Computed properties of ReNbB2 (Amm2)

This crystal was derived from WCrB2 (Amm2) by replacing W by Re, then replacing Cr by Nb.

Method
r2SCAN: meta-GGA DFT (our DFT code), gave the structure
HSE06: hybrid DFT (our DFT code), relaxed for itself
PBEsol: plane-wave DFT (our DFT code), relaxed for itself

Computing times, on virtual CPUs of a shared AMD EPYC server
Method | k-points | One run
r2SCAN (our DFT code) | 13×14×14 | 89 s on 1 CPU
PBEsol (our DFT code) | 13×14×14 | 50 s on 1 CPU
r2SCAN+rVV10 (our DFT code) | 13×14×14 | 40 s on 1 CPU
HSE06 (our DFT code) | 11×11×11 | 41 s on 4 CPUs
HSEsol (our DFT code) | 11×11×11 | 40 s on 4 CPUs
RPA@r2SCAN (VASP) | n/a | not given
One run is the wall time to compute the 4-atom cell from scratch, at fixed geometry with those k-points, plus any analysis of its bands, orbitals and charges, which differs between methods. The RPA's time for a cell covers about twenty starts of its program, on the primitive cell and several k-meshes, which count as one run.

HSE06 tends to make a metal's bands too wide and its moments too large, so a GGA is often nearer to measurement. The density of states is a broadened average over interpolated bands, and can be 20% or more from the value at the Fermi level itself.

Structure
The crystal is orthorhombic (Amm2). Its primitive cell in POSCAR format:
ReNbB2
1.0
3.0934 0 0
0 1.5998 4.2757
0 -1.5998 4.2757
B Nb Re
2 1 1
Direct
0 0.2935 0.2935
0.5 0.4113 0.4113
0.5 0.7062 0.7062
0 0.9942 0.9942

Properties
Property | Method and value
Formation energy (eV/atom) | r2SCAN gives −0.511, HSE06 gives −0.569, PBEsol gives −0.526
Volume per atom (Å³) | r2SCAN gives 10.58, HSE06 gives 10.46, PBEsol gives 10.45
Bulk modulus (GPa) | HSE06 gives 335, PBEsol gives 325
Density of states at E_F (states/eV per atom) | r2SCAN gives 0.41, HSE06 gives 0.33, PBEsol gives 0.44
Shear modulus (GPa) | HSE06 gives 196, PBEsol gives 177
Debye temperature from elasticity (K) | HSE06 gives 613, PBEsol gives 583

It has no band gap in r2SCAN, and the states at the Fermi level are mainly Re d and Nb d. It has none in HSE06 or HSEsol either.

Stability
At 0 K, r2SCAN finds no imaginary vibration at the zone centre, though the machine-learned potential PET-OMat-S finds it unstable, with imaginary vibration in a supercell of 64 atoms (down to 73i cm⁻¹). The RPA's numerical error is about 5 meV per atom in a crystal with a clear gap and 15 in one without, or at times three times that, so it doesn't resolve smaller differences. In RPA@r2SCAN (VASP), at the r2SCAN geometry, this crystal's formation energy from the elements is −0.483 eV/atom.